Relaxed structures: In2SbBi

In In2SbBi, one In atom in 16 was replaced by Mg, Al or Tl. All runs used one cell of 32 atoms, in which the atoms and the lattice relaxed.

In2SbBi (P-4m2), relaxed in r2SCAN+D4 (our DFT code):
{"group": "P-4m2", "cell": {"a": 4.683, "c": 6.646}, "sites": [["Bi", "1a", 0, 0, 0], ["In", "2g", 0, 0.5, 0.7433], ["Sb", "1c", 0.5, 0.5, 0.5]]}

Mg substituting for In in In2SbBi (P-4m2), 1 in 16, relaxed in r2SCAN (our DFT code):
{"group": "Fmm2", "cell": {"a": 18.755, "b": 18.79, "c": 13.313}, "sites": [["Bi", "8d", 0.12, 0, 0.1276], ["Bi", "8d", 0.1247, 0, 0.6234], ["Bi", "16e", 0.125, 0.2486, 0.1251], ["In", "4a", 0, 0, 0.7532], ["In", "8b", 0.25, 0.25, 0.254], ["In", "8c", 0, 0.2496, 0.7552], ["In", "8d", 0.2482, 0, 0.2486], ["In", "16e", 0.1238, 0.1266, 0.4963], ["In", "16e", 0.1263, 0.1224, 0.9968], ["Mg", "4a", 0, 0, 0.2609], ["Sb", "8c", 0, 0.1244, 0.8757], ["Sb", "8c", 0, 0.1255, 0.3743], ["Sb", "16e", 0.2493, 0.1242, 0.3739]]}

Mg substituting for In in In2SbBi (P-4m2), 1 in 16, relaxed in PBEsol (our DFT code):
{"group": "Fmm2", "cell": {"a": 18.643, "b": 18.689, "c": 13.24}, "sites": [["Bi", "8d", 0.1191, 0, 0.1276], ["Bi", "8d", 0.1246, 0, 0.6233], ["Bi", "16e", 0.1254, 0.2484, 0.125], ["In", "4a", 0, 0, 0.7535], ["In", "8b", 0.25, 0.25, 0.2548], ["In", "8c", 0, 0.2492, 0.7545], ["In", "8d", 0.2479, 0, 0.2477], ["In", "16e", 0.124, 0.1267, 0.4965], ["In", "16e", 0.1263, 0.1223, 0.9964], ["Mg", "4a", 0, 0, 0.2635], ["Sb", "8c", 0, 0.1244, 0.8756], ["Sb", "8c", 0, 0.1264, 0.3747], ["Sb", "16e", 0.2492, 0.1239, 0.3737]]}

Mg substituting for In in In2SbBi (P-4m2), 1 in 16, relaxed in r2SCAN+D4 (our DFT code):
{"group": "Fmm2", "cell": {"a": 18.682, "b": 18.716, "c": 13.266}, "sites": [["Bi", "8d", 0.1197, 0, 0.1278], ["Bi", "8d", 0.1247, 0, 0.6234], ["Bi", "16e", 0.1252, 0.2486, 0.125], ["In", "4a", 0, 0, 0.7533], ["In", "8b", 0.25, 0.25, 0.2542], ["In", "8c", 0, 0.2497, 0.7549], ["In", "8d", 0.2482, 0, 0.2483], ["In", "16e", 0.1239, 0.1266, 0.4963], ["In", "16e", 0.1263, 0.1223, 0.9968], ["Mg", "4a", 0, 0, 0.2614], ["Sb", "8c", 0, 0.1244, 0.8756], ["Sb", "8c", 0, 0.1256, 0.3743], ["Sb", "16e", 0.2493, 0.1241, 0.3739]]}

Mg substituting for In in In2SbBi (P-4m2), 1 in 16, relaxed in HSE06 (VASP):
{"group": "Fmm2", "cell": {"a": 18.6, "b": 18.785, "c": 13.397}, "sites": [["Bi", "8d", 0.1195, 0, 0.1262], ["Bi", "8d", 0.1248, 0, 0.6229], ["Bi", "16e", 0.1252, 0.2486, 0.1243], ["In", "4a", 0, 0, 0.7541], ["In", "8b", 0.25, 0.25, 0.2551], ["In", "8c", 0, 0.2498, 0.7557], ["In", "8d", 0.2479, 0, 0.2494], ["In", "16e", 0.1238, 0.1265, 0.497], ["In", "16e", 0.1262, 0.1226, 0.9971], ["Mg", "4a", 0, 0, 0.2622], ["Sb", "8c", 0, 0.1246, 0.8748], ["Sb", "8c", 0, 0.1256, 0.374], ["Sb", "16e", 0.2492, 0.1242, 0.3734]]}

Al substituting for In in In2SbBi (P-4m2), 1 in 16, relaxed in r2SCAN (our DFT code):
{"group": "Fmm2", "cell": {"a": 18.724, "b": 18.746, "c": 13.291}, "sites": [["Al", "4a", 0, 0, 0.996], ["Bi", "8c", 0, 0.1192, 0.1194], ["Bi", "8c", 0, 0.1258, 0.6243], ["Bi", "16e", 0.2491, 0.1249, 0.6259], ["In", "4a", 0, 0, 0.4964], ["In", "8b", 0.25, 0.25, 0.4964], ["In", "8c", 0, 0.248, 0.997], ["In", "8d", 0.2482, 0, 0.9974], ["In", "16e", 0.1238, 0.1241, 0.7554], ["In", "16e", 0.1242, 0.1241, 0.2515], ["Sb", "8d", 0.1195, 0, 0.8806], ["Sb", "8d", 0.1261, 0, 0.3752], ["Sb", "16e", 0.1246, 0.2493, 0.374]]}

Al substituting for In in In2SbBi (P-4m2), 1 in 16, relaxed in PBEsol (our DFT code):
{"group": "Fmm2", "cell": {"a": 18.619, "b": 18.641, "c": 13.221}, "sites": [["Al", "4a", 0, 0, 0.9958], ["Bi", "8c", 0, 0.1193, 0.1196], ["Bi", "8c", 0, 0.1258, 0.6241], ["Bi", "16e", 0.2491, 0.125, 0.6259], ["In", "4a", 0, 0, 0.496], ["In", "8b", 0.25, 0.25, 0.4962], ["In", "8c", 0, 0.248, 0.997], ["In", "8d", 0.2482, 0, 0.9973], ["In", "16e", 0.1237, 0.1241, 0.7554], ["In", "16e", 0.1242, 0.1242, 0.2516], ["Sb", "8d", 0.1197, 0, 0.8805], ["Sb", "8d", 0.1261, 0, 0.3752], ["Sb", "16e", 0.1246, 0.2494, 0.3741]]}

Al substituting for In in In2SbBi (P-4m2), 1 in 16, relaxed in r2SCAN+D4 (our DFT code):
{"group": "Fmm2", "cell": {"a": 18.646, "b": 18.679, "c": 13.24}, "sites": [["Al", "4a", 0, 0, 0.996], ["Bi", "8c", 0, 0.1192, 0.1194], ["Bi", "8c", 0, 0.1258, 0.6242], ["Bi", "16e", 0.2491, 0.1249, 0.6259], ["In", "4a", 0, 0, 0.4963], ["In", "8b", 0.25, 0.25, 0.4964], ["In", "8c", 0, 0.248, 0.9971], ["In", "8d", 0.2482, 0, 0.9973], ["In", "16e", 0.1238, 0.1241, 0.7554], ["In", "16e", 0.1242, 0.1241, 0.2515], ["Sb", "8d", 0.1195, 0, 0.8806], ["Sb", "8d", 0.1261, 0, 0.3751], ["Sb", "16e", 0.1246, 0.2494, 0.374]]}

Al substituting for In in In2SbBi (P-4m2), 1 in 16, relaxed in PBEsol0 (our DFT code):
{"group": "Fmm2", "cell": {"a": 18.391, "b": 18.536, "c": 13.139}, "sites": [["Al", "4a", 0, 0, 0.2547], ["Bi", "8d", 0.1194, 0, 0.1295], ["Bi", "8d", 0.1256, 0, 0.6247], ["Bi", "16e", 0.125, 0.2492, 0.6231], ["In", "4a", 0, 0, 0.7545], ["In", "8b", 0.25, 0.25, 0.2546], ["In", "8c", 0, 0.2483, 0.2535], ["In", "8d", 0.2483, 0, 0.2535], ["In", "16e", 0.1241, 0.1239, 0.4957], ["In", "16e", 0.1242, 0.1242, 0.9994], ["Sb", "8c", 0, 0.12, 0.369], ["Sb", "8c", 0, 0.126, 0.8741], ["Sb", "16e", 0.2493, 0.1245, 0.8751]]}

Al substituting for In in In2SbBi (P-4m2), 1 in 16, relaxed in HSE06 (VASP):
{"group": "Fmm2", "cell": {"a": 18.599, "b": 18.774, "c": 13.291}, "sites": [["Al", "4a", 0, 0, 0.997], ["Bi", "8c", 0, 0.1194, 0.1186], ["Bi", "8c", 0, 0.1259, 0.6233], ["Bi", "16e", 0.249, 0.1249, 0.6251], ["In", "4a", 0, 0, 0.497], ["In", "8b", 0.25, 0.25, 0.4973], ["In", "8c", 0, 0.248, 0.9976], ["In", "8d", 0.2484, 0, 0.998], ["In", "16e", 0.1237, 0.1241, 0.7562], ["In", "16e", 0.1242, 0.1241, 0.2522], ["Sb", "8d", 0.1195, 0, 0.8801], ["Sb", "8d", 0.126, 0, 0.3744], ["Sb", "16e", 0.1246, 0.2494, 0.3733]]}

Tl substituting for In in In2SbBi (P-4m2), 1 in 16, relaxed in r2SCAN (our DFT code):
{"group": "Fmm2", "cell": {"a": 18.826, "b": 18.837, "c": 13.359}, "sites": [["Bi", "8d", 0.1247, 0, 0.6247], ["Bi", "8d", 0.1272, 0, 0.1231], ["Bi", "16e", 0.1249, 0.2497, 0.1253], ["In", "4a", 0, 0, 0.7532], ["In", "8b", 0.25, 0.25, 0.2531], ["In", "8c", 0, 0.2495, 0.7539], ["In", "8d", 0.2493, 0, 0.7537], ["In", "16e", 0.1252, 0.1254, 0.4973], ["In", "16e", 0.1253, 0.1253, 0.9961], ["Sb", "8c", 0, 0.1246, 0.8752], ["Sb", "8c", 0, 0.1267, 0.3769], ["Sb", "16e", 0.2497, 0.1252, 0.3747], ["Tl", "4a", 0, 0, 0.2525]]}

Tl substituting for In in In2SbBi (P-4m2), 1 in 16, relaxed in PBEsol (our DFT code):
{"group": "Fmm2", "cell": {"a": 18.716, "b": 18.726, "c": 13.286}, "sites": [["Bi", "8d", 0.1248, 0, 0.6246], ["Bi", "8d", 0.1271, 0, 0.1232], ["Bi", "16e", 0.1249, 0.2497, 0.1253], ["In", "4a", 0, 0, 0.7532], ["In", "8b", 0.25, 0.25, 0.2531], ["In", "8c", 0, 0.2495, 0.754], ["In", "8d", 0.2493, 0, 0.7539], ["In", "16e", 0.1252, 0.1254, 0.4971], ["In", "16e", 0.1253, 0.1252, 0.996], ["Sb", "8c", 0, 0.1246, 0.8752], ["Sb", "8c", 0, 0.1266, 0.3768], ["Sb", "16e", 0.2497, 0.1252, 0.3747], ["Tl", "4a", 0, 0, 0.2526]]}

Tl substituting for In in In2SbBi (P-4m2), 1 in 16, relaxed in r2SCAN+D4 (our DFT code):
{"group": "Fmm2", "cell": {"a": 18.747, "b": 18.769, "c": 13.308}, "sites": [["Bi", "8d", 0.1248, 0, 0.6246], ["Bi", "8d", 0.1272, 0, 0.1231], ["Bi", "16e", 0.1249, 0.2497, 0.1253], ["In", "4a", 0, 0, 0.7532], ["In", "8b", 0.25, 0.25, 0.2531], ["In", "8c", 0, 0.2495, 0.7539], ["In", "8d", 0.2493, 0, 0.7538], ["In", "16e", 0.1252, 0.1254, 0.4973], ["In", "16e", 0.1253, 0.1253, 0.9961], ["Sb", "8c", 0, 0.1246, 0.8751], ["Sb", "8c", 0, 0.1267, 0.3768], ["Sb", "16e", 0.2497, 0.1252, 0.3746], ["Tl", "4a", 0, 0, 0.2525]]}

Tl substituting for In in In2SbBi (P-4m2), 1 in 16, relaxed in HSE06 (VASP):
{"group": "Fmm2", "cell": {"a": 18.714, "b": 18.874, "c": 13.37}, "sites": [["Bi", "8c", 0, 0.1247, 0.6243], ["Bi", "8c", 0, 0.1269, 0.1258], ["Bi", "16e", 0.2497, 0.125, 0.1237], ["In", "4a", 0, 0, 0.4975], ["In", "8b", 0.25, 0.25, 0.4975], ["In", "8c", 0, 0.2493, 0.4972], ["In", "8d", 0.2496, 0, 0.4971], ["In", "16e", 0.1253, 0.1253, 0.2548], ["In", "16e", 0.1254, 0.1252, 0.7536], ["Sb", "8d", 0.1247, 0, 0.3741], ["Sb", "8d", 0.1265, 0, 0.8726], ["Sb", "16e", 0.1251, 0.2498, 0.8746], ["Tl", "4a", 0, 0, 0.9983]]}
